Monoclinic YSc2Al3N6 from first principles

The starting structure is that of ScN (Fm-3m), with 1/2 of the Sc replaced by Al and 1/6 of the Sc replaced by Y in one ordered arrangement.

Method
The geometry is from PBEsol (VASP, 520 eV cutoff) under symmetry constraints. Single-point runs followed with the hybrid HSE06 (VASP). Values from the machine-learned potential PET-OMat-S follow a separate relaxation.

Computing times, on virtual CPUs of a shared server
Method | k-points | One run
PBEsol (VASP) | 6×6×5 | 2.9 min on 1 CPU
rSCAN (VASP) | 6×6×5 | 4.4 min on 2 CPUs
HSE06 (VASP) | 3×3×3 | 7.6 min on 4 CPUs
PET-OMat-S | n/a | under 1 s on 1 CPU
One run is the wall time to compute the 12-atom cell from scratch, at fixed geometry with those k-points, plus any analysis of its bands, orbitals and charges, which differs between methods.

The HSE06 k-mesh misses a band edge, which was reached by a step of 0.59 eV along the PBEsol bands.

Structure
data_YSc2Al3N6
_symmetry_space_group_name_H-M 'C2'
_symmetry_Int_Tables_number 5
_cell_length_a 5.404
_cell_length_b 9.188
_cell_length_c 5.389
_cell_angle_alpha 90
_cell_angle_beta 111.01
_cell_angle_gamma 90
loop_
_atom_site_label
_atom_site_fract_x
_atom_site_fract_y
_atom_site_fract_z
N1 0.254 0.1727 0.2669
N2 0.2521 0.4833 0.2618
N3 0.2315 0.3443 0.745
Al1 0 0.3365 0
Al2 0 0.4931 0.5
Al3 0 0.8337 0.5
Sc1 0 0.0019 0
Sc2 0 0.1671 0.5
Y1 0 0.667 0

Properties
Property | Method and value
Band gap (eV) | PBEsol gives 0.78, HSE06 gives 2.03
Formation energy (eV/atom) | PBEsol gives −1.529, PET-OMat-S gives −1.414
Volume per atom (Å³) | PBEsol gives 10.41, PET-OMat-S gives 10.65
Harmonic-mean electron mass (m_e) | PBEsol gives 0.341
Harmonic-mean hole mass (m_e) | PBEsol gives 0.42

In PBEsol the gap is indirect; the valence edge is mainly N p; the conduction edge is mainly Sc d and Y d.

Stability
At 0 K, PET-OMat-S finds it unstable, with imaginary vibration at the zone centre (down to 52i cm⁻¹).